Relaxed structures: RhPd4Cu5

One point defect at a time was put into RhPd4Cu5: Cu vacancy (site 2 of 3); Cu-on-Pd antisite (site 1 of 2). The perfect cell has 40 atoms. Its lattice was held, and the atoms relaxed.

RhPd4Cu5 (P4/mmm), spin-polarized, relaxed in r2SCAN:
{"group": "P4/mmm", "cell": {"a": 2.985, "c": 14.763}, "sites": [["Cu", "1d", 0.5, 0.5, 0.5], ["Cu", "2h", 0.5, 0.5, 0.0973], ["Cu", "2h", 0.5, 0.5, 0.2989], ["Pd", "2g", 0, 0, 0.1977], ["Pd", "2g", 0, 0, 0.3991], ["Rh", "1a", 0, 0, 0]]}

RhPd4Cu5 (P4/mmm), spin-polarized, relaxed in PBEsol:
{"group": "P4/mmm", "cell": {"a": 2.945, "c": 14.888}, "sites": [["Cu", "1d", 0.5, 0.5, 0.5], ["Cu", "2h", 0.5, 0.5, 0.098], ["Cu", "2h", 0.5, 0.5, 0.2993], ["Pd", "2g", 0, 0, 0.1985], ["Pd", "2g", 0, 0, 0.3994], ["Rh", "1a", 0, 0, 0]]}

A neutral Cu vacancy (site 2 of 3) in RhPd4Cu5 (P4/mmm), 40-atom cell, spin-polarized, relaxed in r2SCAN:
{"group": "I4mm", "cell": {"a": 5.969, "c": 29.526}, "sites": [["Cu", "2a", 0, 0, 0.1033], ["Cu", "2a", 0, 0, 0.1955], ["Cu", "2a", 0, 0, 0.3995], ["Cu", "2a", 0, 0, 0.4998], ["Cu", "2a", 0, 0, 0.5985], ["Cu", "2a", 0, 0, 0.7096], ["Cu", "2a", 0, 0, 0.7959], ["Cu", "2a", 0, 0, 0.8962], ["Cu", "2a", 0, 0, 0.9991], ["Cu", "4b", 0, 0.5, 0.1011], ["Cu", "4b", 0, 0.5, 0.2031], ["Cu", "4b", 0, 0.5, 0.2989], ["Cu", "4b", 0, 0.5, 0.3979], ["Cu", "4b", 0, 0.5, 0.4995], ["Pd", "8c", 0.2412, 0.2412, 0.6523], ["Pd", "8c", 0.2442, 0.2442, 0.347], ["Pd", "8c", 0.2473, 0.2473, 0.0504], ["Pd", "8c", 0.2488, 0.2488, 0.9486], ["Rh", "8c", 0.2263, 0.2263, 0.2524]]}

A neutral Cu vacancy (site 2 of 3) in RhPd4Cu5 (P4/mmm), 40-atom cell, spin-polarized, relaxed in PBEsol:
{"group": "I4mm", "cell": {"a": 5.891, "c": 29.775}, "sites": [["Cu", "2a", 0, 0, 0.1034], ["Cu", "2a", 0, 0, 0.1957], ["Cu", "2a", 0, 0, 0.3993], ["Cu", "2a", 0, 0, 0.4998], ["Cu", "2a", 0, 0, 0.5986], ["Cu", "2a", 0, 0, 0.7096], ["Cu", "2a", 0, 0, 0.7956], ["Cu", "2a", 0, 0, 0.8964], ["Cu", "2a", 0, 0, 0.999], ["Cu", "4b", 0, 0.5, 0.1011], ["Cu", "4b", 0, 0.5, 0.2031], ["Cu", "4b", 0, 0.5, 0.2991], ["Cu", "4b", 0, 0.5, 0.3979], ["Cu", "4b", 0, 0.5, 0.4994], ["Pd", "8c", 0.2412, 0.2412, 0.6522], ["Pd", "8c", 0.2445, 0.2445, 0.3469], ["Pd", "8c", 0.2473, 0.2473, 0.0504], ["Pd", "8c", 0.249, 0.249, 0.9485], ["Rh", "8c", 0.2259, 0.2259, 0.2526]]}

A neutral Cu-on-Pd antisite (site 1 of 2) in RhPd4Cu5 (P4/mmm), 40-atom cell, spin-polarized, relaxed in r2SCAN:
{"group": "I4mm", "cell": {"a": 5.969, "c": 29.526}, "sites": [["Cu", "2a", 0, 0, 0.0994], ["Cu", "8c", 0.2434, 0.2434, 0.0499], ["Cu", "8c", 0.2447, 0.2447, 0.1482], ["Cu", "8c", 0.248, 0.248, 0.4519], ["Cu", "8c", 0.2484, 0.2484, 0.7495], ["Cu", "8c", 0.2499, 0.2499, 0.8505], ["Pd", "2a", 0, 0, 0.1994], ["Pd", "2a", 0, 0, 0.2999], ["Pd", "2a", 0, 0, 0.4011], ["Pd", "2a", 0, 0, 0.5986], ["Pd", "2a", 0, 0, 0.6977], ["Pd", "2a", 0, 0, 0.8003], ["Pd", "2a", 0, 0, 0.9016], ["Pd", "4b", 0, 0.5, 0.0991], ["Pd", "4b", 0, 0.5, 0.1988], ["Pd", "4b", 0, 0.5, 0.3001], ["Pd", "4b", 0, 0.5, 0.4014], ["Rh", "2a", 0, 0, 0.5021], ["Rh", "2a", 0, 0, 0.9997], ["Rh", "4b", 0, 0.5, 0.0007]]}

A neutral Cu-on-Pd antisite (site 1 of 2) in RhPd4Cu5 (P4/mmm), 40-atom cell, spin-polarized, relaxed in PBEsol:
{"group": "I4mm", "cell": {"a": 5.891, "c": 29.775}, "sites": [["Cu", "2a", 0, 0, 0.0998], ["Cu", "8c", 0.2425, 0.2425, 0.0502], ["Cu", "8c", 0.2445, 0.2445, 0.1485], ["Cu", "8c", 0.2464, 0.2464, 0.4516], ["Cu", "8c", 0.2479, 0.2479, 0.7495], ["Cu", "8c", 0.2494, 0.2494, 0.8503], ["Pd", "2a", 0, 0, 0.1999], ["Pd", "2a", 0, 0, 0.2997], ["Pd", "2a", 0, 0, 0.4003], ["Pd", "2a", 0, 0, 0.599], ["Pd", "2a", 0, 0, 0.6976], ["Pd", "2a", 0, 0, 0.8002], ["Pd", "2a", 0, 0, 0.9016], ["Pd", "4b", 0, 0.5, 0.0994], ["Pd", "4b", 0, 0.5, 0.1989], ["Pd", "4b", 0, 0.5, 0.3], ["Pd", "4b", 0, 0.5, 0.4011], ["Rh", "2a", 0, 0, 0.5027], ["Rh", "2a", 0, 0, 0.999], ["Rh", "4b", 0, 0.5, 0.0008]]}
